Relaxed structures: Zr2Ge2PCl

One point defect at a time was put into Zr2Ge2PCl: Cl-on-P antisite; Cl-on-Ge antisite. The perfect cell has 24 atoms. Its lattice was held, and the atoms relaxed.

A neutral Cl-on-P antisite in Zr2Ge2PCl (P4mm), 24-atom cell, relaxed in PBE (Quantum ESPRESSO):
{"group": "I4mm", "cell": {"a": 7.39, "c": 16.225}, "sites": [["Cl", "2a", 0, 0, 0.6924], ["Cl", "8c", 0.2469, 0.2469, 0.8114], ["Ge", "8d", 0, 0.2494, 0.4995], ["Ge", "8d", 0, 0.2501, 0.9986], ["P", "2a", 0, 0, 0.189], ["P", "4b", 0, 0.5, 0.1902], ["Zr", "2a", 0, 0, 0.3652], ["Zr", "2a", 0, 0, 0.8705], ["Zr", "4b", 0, 0.5, 0.365], ["Zr", "8c", 0.2407, 0.2407, 0.1337]]}

A neutral Cl-on-Ge antisite in Zr2Ge2PCl (P4mm), 24-atom cell, relaxed in PBE (Quantum ESPRESSO):
{"group": "Imm2", "cell": {"a": 7.39, "b": 7.39, "c": 16.225}, "sites": [["Cl", "2a", 0, 0, 0.2136], ["Cl", "4d", 0, 0.2434, 0.5621], ["Cl", "4d", 0, 0.2525, 0.0623], ["Ge", "2a", 0, 0, 0.7503], ["Ge", "2b", 0, 0.5, 0.2486], ["Ge", "2b", 0, 0.5, 0.7545], ["Ge", "8e", 0.2429, 0.2432, 0.7518], ["P", "4c", 0.2425, 0, 0.4379], ["P", "4c", 0.25, 0.5, 0.4431], ["Zr", "4c", 0.2282, 0.5, 0.615], ["Zr", "4c", 0.2494, 0.5, 0.1139], ["Zr", "4d", 0, 0.2524, 0.8905], ["Zr", "4d", 0, 0.2615, 0.388]]}
